Relaxed structures: Li4NH

Films of Li4NH with (001) faces were cut to different thicknesses. Each has the bulk's composition, and bare surfaces. The in-plane lattice was held at the bulk's, and all atoms relaxed.

Li4NH (I41/a), relaxed in r2SCAN (VASP):
{"group": "I4_1/a", "origin": 2, "cell": {"a": 4.818, "c": 9.826}, "sites": [["H", "4b", 0, 0.25, 0.625], ["Li", "16f", 0.1913, 0.0426, 0.2824], ["N", "4a", 0, 0.25, 0.125]]}

The (001) surface of Li4NH (I41/a), 4.9 Å film, relaxed in r2SCAN (VASP):
12
Lattice="4.8186 0 0 0 4.8186 0 0 0 17.2621" pbc="T T F"
Li 3.831 1.219 6.563
Li 0.987 3.6 6.563
H 2.409 2.409 7.032
N 0 0 7.548
Li 1.55 0.982 8.093
Li 3.269 3.836 8.093
Li 3.959 0.982 9.169
Li 0.86 3.836 9.169
N 2.409 0 9.714
H 0 2.409 10.23
Li 1.422 1.219 10.699
Li 3.397 3.6 10.699

The (001) surface of Li4NH (I41/a), 7.4 Å film, relaxed in r2SCAN (VASP):
18
Lattice="4.8186 0 0 0 4.8186 0 0 0 19.7158" pbc="T T F"
Li 3.802 1.209 6.54
Li 1.017 3.609 6.54
H 2.409 2.409 7.08
N 0 0 7.507
Li 1.506 1.036 8.125
Li 3.313 3.783 8.125
Li 3.944 0.931 9.071
Li 0.875 3.888 9.071
N 2.409 0 9.858
H 0 2.409 9.858
Li 1.478 1.535 10.645
Li 3.34 3.284 10.645
Li 3.445 0.903 11.59
Li 1.374 3.915 11.59
N 2.409 2.409 12.209
H 0 0 12.636
Li 1.2 1.393 13.176
Li 3.619 3.426 13.176

The (001) surface of Li4NH (I41/a), 9.8 Å film, relaxed in r2SCAN (VASP):
24
Lattice="4.8186 0 0 0 4.8186 0 0 0 22.1695" pbc="T T F"
Li 3.8 1.213 6.544
Li 1.019 3.606 6.544
H 2.409 2.409 7.104
N 0 0 7.507
Li 1.512 1.025 8.142
Li 3.307 3.794 8.142
Li 3.947 0.94 9.064
Li 0.872 3.878 9.064
N 2.409 0 9.851
H 0 2.409 9.883
Li 1.434 1.514 10.688
Li 3.384 3.304 10.688
Li 3.384 0.895 11.481
Li 1.434 3.924 11.481
H 0 0 12.286
N 2.409 2.409 12.318
Li 0.872 1.469 13.105
Li 3.947 3.35 13.105
Li 3.307 1.385 14.027
Li 1.512 3.434 14.027
N 0 2.409 14.662
H 2.409 0 15.065
Li 1.019 1.196 15.625
Li 3.8 3.622 15.625
